Relaxed structures: MgZnSe2

The Mg and Zn atoms of MgZnSe2 were arranged in different patterns on the sites that they share. All patterns used one cell of 16 atoms with 8 of these sites, and the atoms and the lattice relaxed.

MgZnSe2 (P4/mmm), relaxed in PBEsol (GPAW):
{"group": "P4/mmm", "cell": {"a": 3.793, "c": 5.357}, "sites": [["Mg", "1d", 0.5, 0.5, 0.5], ["Se", "1b", 0, 0, 0.5], ["Se", "1c", 0.5, 0.5, 0], ["Zn", "1a", 0, 0, 0]]}
